Relaxed structures: InAlSbAs

Superlattices of InAlSbAs and InAlAsP were built with (100) interfaces. Each has n planes of Sb and then n of P, and n was varied. Indices refer to the conventional cell of the ordered crystal (Pmm2). On the tetragonal axes of the simpler crystal in which As and Sb aren't told apart, (100) is of the type {100}. Each stands free: its atoms and lattice relaxed, so the two kinds of layer share one in-plane lattice. The two pure crystals are given unstrained, in the same structure.

In2Al2SbAs2P (Pmm2), 1 + 1 superlattice, relaxed in PBE (VASP):
{"group": "Pmm2", "cell": {"a": 4.25, "b": 8.503, "c": 6.0}, "sites": [["Al", "1a", 0, 0, 0.0191], ["Al", "1b", 0, 0.5, 0.9701], ["As", "2g", 0, 0.2392, 0.7716], ["In", "2h", 0.5, 0.231, 0.5043], ["P", "1c", 0.5, 0, 0.2266], ["Sb", "1d", 0.5, 0.5, 0.2324]]}

In2Al2SbAs2P (Pmm2), 2 + 2 superlattice, relaxed in PBE (VASP):
{"group": "Pmm2", "cell": {"a": 4.251, "b": 17.009, "c": 6.004}, "sites": [["Al", "2g", 0, 0.1206, 0.0166], ["Al", "2g", 0, 0.3707, 0.9726], ["As", "1a", 0, 0, 0.773], ["As", "1b", 0, 0.5, 0.7698], ["As", "2g", 0, 0.2405, 0.7716], ["In", "1c", 0.5, 0, 0.4994], ["In", "1d", 0.5, 0.5, 0.5079], ["In", "2h", 0.5, 0.2334, 0.5049], ["P", "2h", 0.5, 0.118, 0.2271], ["Sb", "2h", 0.5, 0.3676, 0.2321]]}

In2Al2SbAs2P (Pmm2), 3 + 3 superlattice, relaxed in PBE (VASP):
{"group": "Pmm2", "cell": {"a": 4.256, "b": 25.542, "c": 5.99}, "sites": [["Al", "1a", 0, 0, 0.0131], ["Al", "1b", 0, 0.5, 0.9753], ["Al", "2g", 0, 0.1604, 0.0164], ["Al", "2g", 0, 0.3272, 0.9729], ["As", "2g", 0, 0.0804, 0.7719], ["As", "2g", 0, 0.2404, 0.7719], ["As", "2g", 0, 0.4136, 0.7711], ["In", "2h", 0.5, 0.079, 0.4982], ["In", "2h", 0.5, 0.2347, 0.5053], ["In", "2h", 0.5, 0.4121, 0.5095], ["P", "1c", 0.5, 0, 0.2268], ["P", "2h", 0.5, 0.158, 0.2269], ["Sb", "1d", 0.5, 0.5, 0.2322], ["Sb", "2h", 0.5, 0.3242, 0.2322]]}
